Relaxed structures: ZrNbB2

One point defect at a time was put into ZrNbB2: Zr vacancy; Nb-on-Zr antisite. The perfect cell has 28 atoms. Its lattice was held, and the atoms relaxed.

ZrNbB2 (Amm2), relaxed in r2SCAN+D3(BJ)-ATM:
{"group": "Amm2", "cell": {"a": 3.177, "b": 3.401, "c": 9.155}, "sites": [["B", "2a", 0, 0, 0.7064], ["B", "2b", 0.5, 0, 0.6007], ["Nb", "2b", 0.5, 0, 0.2866], ["Zr", "2a", 0, 0, 0.9998]]}

A neutral Zr vacancy in ZrNbB2 (Amm2), 28-atom cell, relaxed in r2SCAN:
27
Lattice="-3.1843 -6.8172 0 3.1843 -5.1129 4.5913 -3.1843 5.1129 4.5913" pbc="T T T"
Nb -1.603 -8.51 1.956
Nb -1.599 -5.124 1.952
Nb -1.585 -1.693 1.952
Nb -1.581 1.693 1.956
B -0.021 -6.831 2.679
B -3.175 -3.415 2.682
B -0.009 -3.402 2.682
B -3.163 0.014 2.679
B 0 0 2.772
B -4.762 -3.445 3.624
B -1.592 -3.409 3.643
B 1.578 -3.372 3.624
B -1.594 -6.806 3.682
B -1.591 -0.011 3.682
Zr 0.003 -8.498 4.6
Zr -3.201 -5.101 4.603
Zr 0.035 -5.107 4.579
Zr -3.219 -1.71 4.579
Zr 0.017 -1.716 4.603
Zr -3.188 1.681 4.6
Nb -1.633 -6.81 6.611
Nb -1.592 -3.409 6.554
Nb -1.551 -0.007 6.611
B -3.19 -5.111 7.287
B 0.006 -1.707 7.287
B -1.579 -5.093 8.238
B -1.605 -1.724 8.238

A neutral Zr vacancy in ZrNbB2 (Amm2), 28-atom cell, relaxed in PBEsol:
27
Lattice="-3.1714 -6.7693 0 3.1713 -5.077 4.5423 -3.1713 5.077 4.5423" pbc="T T T"
Nb -1.596 -5.092 1.921
Nb -1.576 -1.677 1.921
B -0.019 -6.782 2.65
B -3.152 0.013 2.65
B -3.162 -3.391 2.652
B -0.009 -3.378 2.652
B 0 0 2.746
B -4.743 -3.421 3.598
B -1.586 -3.385 3.618
B 1.571 -3.348 3.598
B -1.586 -6.758 3.653
B -1.586 -0.011 3.653
Zr 0.001 -8.44 4.548
Zr 0.032 -5.072 4.53
Zr -3.203 -1.698 4.53
Zr -3.173 1.67 4.548
Zr -3.187 -5.067 4.553
Zr 0.016 -1.703 4.553
Nb -1.623 -6.762 6.532
Nb -4.772 -3.37 6.467
Nb -1.586 -3.385 6.478
Nb 1.6 -3.399 6.467
Nb -1.548 -0.007 6.532
B -3.179 -5.073 7.205
B 0.007 -1.696 7.205
B -1.574 -5.056 8.16
B -1.597 -1.713 8.16

A neutral Zr vacancy in ZrNbB2 (Amm2), 28-atom cell, relaxed in r2SCAN+D3(BJ)-ATM:
27
Lattice="-3.1774 -6.8027 0 3.1774 -5.102 4.5774 -3.1774 5.102 4.5774" pbc="T T T"
Nb -1.601 -8.492 1.947
Nb -1.597 -5.114 1.943
Nb -1.58 -1.689 1.943
Nb -1.577 1.689 1.947
B -0.021 -6.816 2.669
B -3.169 -3.408 2.673
B -0.009 -3.395 2.673
B -3.156 0.014 2.669
B 0 0 2.76
B -4.753 -3.436 3.617
B -1.589 -3.401 3.635
B 1.575 -3.367 3.617
B -1.59 -6.792 3.673
B -1.587 -0.011 3.673
Zr 0.003 -8.48 4.587
Zr -3.194 -5.09 4.591
Zr 0.035 -5.097 4.566
Zr -3.213 -1.706 4.566
Zr 0.017 -1.713 4.591
Zr -3.18 1.677 4.587
Nb -1.589 -3.401 6.532
Nb -1.628 -6.795 6.588
Nb -1.55 -0.007 6.588
B -3.183 -5.101 7.266
B 0.006 -1.702 7.266
B -1.578 -5.084 8.217
B -1.6 -1.719 8.217

A neutral Nb-on-Zr antisite in ZrNbB2 (Amm2), 28-atom cell, relaxed in r2SCAN:
28
Lattice="-3.1843 -6.8172 0 3.1843 -5.1129 4.5913 -3.1843 5.1129 4.5913" pbc="T T T"
Nb -1.603 -5.124 1.936
Nb -1.581 -1.693 1.936
B 0.001 -6.811 2.705
B -3.187 -3.408 2.701
B 0.002 -3.41 2.701
B -3.185 -0.006 2.705
B 0 0 2.664
B -1.589 -6.816 3.648
B -1.592 -3.409 3.648
B -1.595 -0.001 3.648
B -4.791 -3.393 3.685
B 1.606 -3.424 3.685
Zr -0.004 -8.526 4.591
Zr -3.181 -5.113 4.589
Zr -0.001 -5.107 4.592
Zr -3.183 -1.71 4.592
Zr -0.003 -1.704 4.589
Zr -3.18 1.709 4.591
Nb -4.78 -3.402 6.538
Nb 1.596 -3.415 6.538
Nb -1.599 -6.816 6.559
Nb -1.592 -3.409 6.565
Nb -1.586 -0.001 6.559
B -3.185 -5.126 7.315
B 0 -1.691 7.315
B -1.607 -5.131 8.286
B -1.578 -1.686 8.286
Nb 0 0 9.151

A neutral Nb-on-Zr antisite in ZrNbB2 (Amm2), 28-atom cell, relaxed in PBEsol:
28
Lattice="-3.1714 -6.7693 0 3.1713 -5.077 4.5423 -3.1713 5.077 4.5423" pbc="T T T"
Nb -1.596 -5.088 1.912
Nb -1.575 -1.681 1.912
B 0 0 2.627
B 0.001 -6.764 2.671
B -3.173 -3.383 2.666
B 0.002 -3.386 2.666
B -3.173 -0.005 2.671
B -1.583 -6.768 3.621
B -1.586 -3.385 3.621
B -1.588 -0.002 3.621
B -4.771 -3.368 3.657
B 1.6 -3.401 3.657
Zr -0.004 -8.466 4.541
Zr -3.169 -5.078 4.539
Zr -0.002 -5.071 4.542
Zr -3.169 -1.698 4.542
Zr -0.003 -1.691 4.539
Zr -3.167 1.697 4.541
Nb -1.592 -6.768 6.486
Nb -4.761 -3.379 6.465
Nb -1.586 -3.385 6.492
Nb 1.59 -3.39 6.465
Nb -1.579 -0.001 6.486
B -3.172 -5.089 7.229
B 0 -1.68 7.229
B -1.6 -5.096 8.209
B -1.571 -1.674 8.209
Nb 0 0 9.053

A neutral Nb-on-Zr antisite in ZrNbB2 (Amm2), 28-atom cell, relaxed in r2SCAN+D3(BJ)-ATM:
28
Lattice="-3.1774 -6.8027 0 3.1774 -5.102 4.5774 -3.1774 5.102 4.5774" pbc="T T T"
Nb -1.6 -5.113 1.928
Nb -1.578 -1.69 1.928
B 0.001 -6.797 2.696
B -3.18 -3.4 2.691
B 0.002 -3.402 2.691
B -3.178 -0.006 2.696
B 0 0 2.655
B -1.586 -6.801 3.639
B -1.589 -3.401 3.641
B -1.592 -0.001 3.639
B -4.78 -3.385 3.676
B 1.603 -3.417 3.676
Zr -0.004 -8.508 4.578
Zr -3.174 -5.103 4.576
Zr -0.001 -5.097 4.579
Zr -3.176 -1.706 4.579
Zr -0.003 -1.7 4.576
Zr -3.173 1.706 4.578
Nb -1.595 -6.802 6.538
Nb -4.77 -3.395 6.517
Nb -1.589 -3.401 6.544
Nb 1.592 -3.407 6.517
Nb -1.582 -0.001 6.538
B -3.178 -5.115 7.291
B 0 -1.688 7.291
B -1.603 -5.12 8.263
B -1.574 -1.683 8.263
Nb 0 0 9.124
